Relaxed structures: K2PdO2

In K2PdO2, every K atom was replaced by Na, Rb, Cs or Tl. Each began in the structure of K2PdO2, and the atoms and the lattice relaxed within its symmetry.

K2PdO2 (Cmc21), relaxed in r2SCAN+D3(BJ)-ATM:
{"group": "Cmc2_1", "cell": {"a": 3.125, "b": 10.962, "c": 9.496}, "sites": [["K", "4a", 0, 0.1029, 0.9818], ["K", "4a", 0, 0.3471, 0.8029], ["O", "4a", 0, 0.0252, 0.723], ["O", "4a", 0, 0.2123, 0.5426], ["Pd", "4a", 0, 0.3796, 0.1362]]}

K2PdO2 (Cmc21), relaxed in r2SCAN0:
{"group": "Cmc2_1", "cell": {"a": 3.096, "b": 11.023, "c": 9.489}, "sites": [["K", "4a", 0, 0.1039, 0.9817], ["K", "4a", 0, 0.3485, 0.8032], ["O", "4a", 0, 0.0264, 0.7221], ["O", "4a", 0, 0.212, 0.5437], ["Pd", "4a", 0, 0.3794, 0.1359]]}

K2PdO2 (Cmc21), relaxed in HSE06:
{"group": "Cmc2_1", "cell": {"a": 3.118, "b": 11.151, "c": 9.571}, "sites": [["K", "4a", 0, 0.1051, 0.9813], ["K", "4a", 0, 0.3511, 0.8032], ["O", "4a", 0, 0.0274, 0.7208], ["O", "4a", 0, 0.2122, 0.5454], ["Pd", "4a", 0, 0.379, 0.1359]]}

Na2PdO2 (Cmc21), relaxed in PBEsol:
{"group": "Cmc2_1", "cell": {"a": 3.021, "b": 10.232, "c": 8.379}, "sites": [["Na", "4a", 0, 0.1027, 0.9813], ["Na", "4a", 0, 0.3504, 0.7998], ["O", "4a", 0, 0.0132, 0.728], ["O", "4a", 0, 0.2296, 0.5399], ["Pd", "4a", 0, 0.3775, 0.1375]]}

Na2PdO2 (Cmc21), relaxed in r2SCAN+D3(BJ)-ATM:
{"group": "Cmc2_1", "cell": {"a": 3.015, "b": 10.168, "c": 8.281}, "sites": [["Na", "4a", 0, 0.1023, 0.9821], ["Na", "4a", 0, 0.3481, 0.8004], ["O", "4a", 0, 0.0104, 0.7301], ["O", "4a", 0, 0.2308, 0.5367], ["Pd", "4a", 0, 0.3784, 0.1373]]}

Na2PdO2 (Cmc21), relaxed in r2SCAN0:
{"group": "Cmc2_1", "cell": {"a": 2.995, "b": 10.191, "c": 8.255}, "sites": [["Na", "4a", 0, 0.1039, 0.9822], ["Na", "4a", 0, 0.3501, 0.8], ["O", "4a", 0, 0.0118, 0.729], ["O", "4a", 0, 0.2301, 0.5383], ["Pd", "4a", 0, 0.3782, 0.137]]}

Na2PdO2 (Cmc21), relaxed in HSE06:
{"group": "Cmc2_1", "cell": {"a": 3.014, "b": 10.304, "c": 8.352}, "sites": [["Na", "4a", 0, 0.1042, 0.9817], ["Na", "4a", 0, 0.3518, 0.7994], ["O", "4a", 0, 0.0135, 0.7278], ["O", "4a", 0, 0.23, 0.5404], ["Pd", "4a", 0, 0.3775, 0.1372]]}

Rb2PdO2 (Cmc21), relaxed in r2SCAN:
{"group": "Cmc2_1", "cell": {"a": 3.205, "b": 11.277, "c": 10.158}, "sites": [["O", "4a", 0, 0.037, 0.7224], ["O", "4a", 0, 0.2051, 0.5424], ["Pd", "4a", 0, 0.3771, 0.1353], ["Rb", "4a", 0, 0.1006, 0.9843], ["Rb", "4a", 0, 0.3496, 0.8022]]}

Rb2PdO2 (Cmc21), relaxed in r2SCAN+D3(BJ)-ATM:
{"group": "Cmc2_1", "cell": {"a": 3.197, "b": 11.172, "c": 10.135}, "sites": [["O", "4a", 0, 0.0377, 0.7237], ["O", "4a", 0, 0.2048, 0.5408], ["Pd", "4a", 0, 0.3768, 0.1352], ["Rb", "4a", 0, 0.0993, 0.9848], ["Rb", "4a", 0, 0.3486, 0.802]]}

Rb2PdO2 (Cmc21), relaxed in r2SCAN0:
{"group": "Cmc2_1", "cell": {"a": 3.163, "b": 11.275, "c": 10.081}, "sites": [["O", "4a", 0, 0.0371, 0.7221], ["O", "4a", 0, 0.2053, 0.5427], ["Pd", "4a", 0, 0.3772, 0.1351], ["Rb", "4a", 0, 0.1011, 0.984], ["Rb", "4a", 0, 0.3499, 0.8026]]}

Cs2PdO2 (Cmc21), relaxed in PBEsol:
{"group": "Cmc2_1", "cell": {"a": 3.305, "b": 11.274, "c": 10.747}, "sites": [["Cs", "4a", 0, 0.0973, 0.9884], ["Cs", "4a", 0, 0.3542, 0.7995], ["O", "4a", 0, 0.0548, 0.7241], ["O", "4a", 0, 0.1969, 0.5404], ["Pd", "4a", 0, 0.3726, 0.1341]]}

Cs2PdO2 (Cmc21), relaxed in r2SCAN+D3(BJ)-ATM:
{"group": "Cmc2_1", "cell": {"a": 3.327, "b": 11.391, "c": 10.852}, "sites": [["Cs", "4a", 0, 0.0958, 0.9883], ["Cs", "4a", 0, 0.3525, 0.7997], ["O", "4a", 0, 0.0554, 0.7247], ["O", "4a", 0, 0.1968, 0.5396], ["Pd", "4a", 0, 0.3722, 0.1342]]}

Cs2PdO2 (Cmc21), relaxed in r2SCAN0:
{"group": "Cmc2_1", "cell": {"a": 3.29, "b": 11.504, "c": 10.786}, "sites": [["Cs", "4a", 0, 0.098, 0.9872], ["Cs", "4a", 0, 0.354, 0.8007], ["O", "4a", 0, 0.0532, 0.7231], ["O", "4a", 0, 0.1973, 0.5413], ["Pd", "4a", 0, 0.3732, 0.1342]]}

Cs2PdO2 (Cmc21), relaxed in HSE06:
{"group": "Cmc2_1", "cell": {"a": 3.301, "b": 11.649, "c": 10.827}, "sites": [["Cs", "4a", 0, 0.1012, 0.9863], ["Cs", "4a", 0, 0.3564, 0.8009], ["O", "4a", 0, 0.0504, 0.7208], ["O", "4a", 0, 0.1983, 0.5442], ["Pd", "4a", 0, 0.3742, 0.1344]]}

Tl2PdO2 (Cmc21), relaxed in PBEsol:
{"group": "Cmc2_1", "cell": {"a": 3.127, "b": 10.449, "c": 11.536}, "sites": [["O", "4a", 0, 0.0092, 0.6489], ["O", "4a", 0, 0.2563, 0.6259], ["Pd", "4a", 0, 0.3672, 0.1371], ["Tl", "4a", 0, 0.1237, 0.9807], ["Tl", "4a", 0, 0.3895, 0.794]]}

Tl2PdO2 (Cmc21), relaxed in r2SCAN+D3(BJ)-ATM:
{"group": "Cmc2_1", "cell": {"a": 3.134, "b": 10.5, "c": 11.649}, "sites": [["O", "4a", 0, 0.0078, 0.6549], ["O", "4a", 0, 0.2562, 0.6199], ["Pd", "4a", 0, 0.3679, 0.1372], ["Tl", "4a", 0, 0.1176, 0.9832], ["Tl", "4a", 0, 0.382, 0.7913]]}

Tl2PdO2 (Cmc21), relaxed in r2SCAN0:
{"group": "Cmc2_1", "cell": {"a": 3.102, "b": 10.541, "c": 12.355}, "sites": [["O", "4a", 0, 0.0089, 0.6521], ["O", "4a", 0, 0.2565, 0.6226], ["Pd", "4a", 0, 0.3673, 0.1373], ["Tl", "4a", 0, 0.1186, 0.9939], ["Tl", "4a", 0, 0.3843, 0.7806]]}

Tl2PdO2 (Cmc21), relaxed in HSE06 (doubtful: it relaxed to a cell whose proportions differ from the given one's by over 8%):
{"group": "Cmc2_1", "cell": {"a": 3.12, "b": 10.622, "c": 13.128}, "sites": [["O", "4a", 0, 0.0113, 0.6484], ["O", "4a", 0, 0.2573, 0.6262], ["Pd", "4a", 0, 0.3657, 0.1373], ["Tl", "4a", 0, 0.1199, 0.0012], ["Tl", "4a", 0, 0.3888, 0.7734]]}

Rb2PdO2 (Cmc21), held on the lattice of K2PdO2, relaxed in r2SCAN:
{"group": "Cmc2_1", "cell": {"a": 3.134, "b": 11.043, "c": 9.541}, "sites": [["O", "4a", 0, 0.0319, 0.7244], ["O", "4a", 0, 0.2076, 0.5403], ["Pd", "4a", 0, 0.3779, 0.1365], ["Rb", "4a", 0, 0.0995, 0.9843], ["Rb", "4a", 0, 0.3453, 0.801]]}

Rb2PdO2 (Cmc21), held on the lattice of K2PdO2, relaxed in PBEsol:
{"group": "Cmc2_1", "cell": {"a": 3.127, "b": 10.957, "c": 9.503}, "sites": [["O", "4a", 0, 0.0324, 0.724], ["O", "4a", 0, 0.2072, 0.5408], ["Pd", "4a", 0, 0.3779, 0.1364], ["Rb", "4a", 0, 0.1006, 0.9842], ["Rb", "4a", 0, 0.3466, 0.801]]}

Rb2PdO2 (Cmc21), held on the lattice of K2PdO2, relaxed in r2SCAN+D3(BJ)-ATM:
{"group": "Cmc2_1", "cell": {"a": 3.125, "b": 10.961, "c": 9.497}, "sites": [["O", "4a", 0, 0.0321, 0.7254], ["O", "4a", 0, 0.2075, 0.539], ["Pd", "4a", 0, 0.3777, 0.1366], ["Rb", "4a", 0, 0.0988, 0.9848], ["Rb", "4a", 0, 0.3446, 0.8006]]}

Rb2PdO2 (Cmc21), held on the lattice of K2PdO2, relaxed in r2SCAN0:
{"group": "Cmc2_1", "cell": {"a": 3.096, "b": 11.024, "c": 9.489}, "sites": [["O", "4a", 0, 0.0325, 0.7244], ["O", "4a", 0, 0.2077, 0.5404], ["Pd", "4a", 0, 0.3777, 0.1363], ["Rb", "4a", 0, 0.0994, 0.9844], ["Rb", "4a", 0, 0.3452, 0.801]]}

Rb2PdO2 (Cmc21), held on the lattice of K2PdO2, relaxed in HSE06:
{"group": "Cmc2_1", "cell": {"a": 3.117, "b": 11.155, "c": 9.569}, "sites": [["O", "4a", 0, 0.0323, 0.7226], ["O", "4a", 0, 0.2081, 0.5427], ["Pd", "4a", 0, 0.3778, 0.1363], ["Rb", "4a", 0, 0.1007, 0.9832], ["Rb", "4a", 0, 0.347, 0.8017]]}
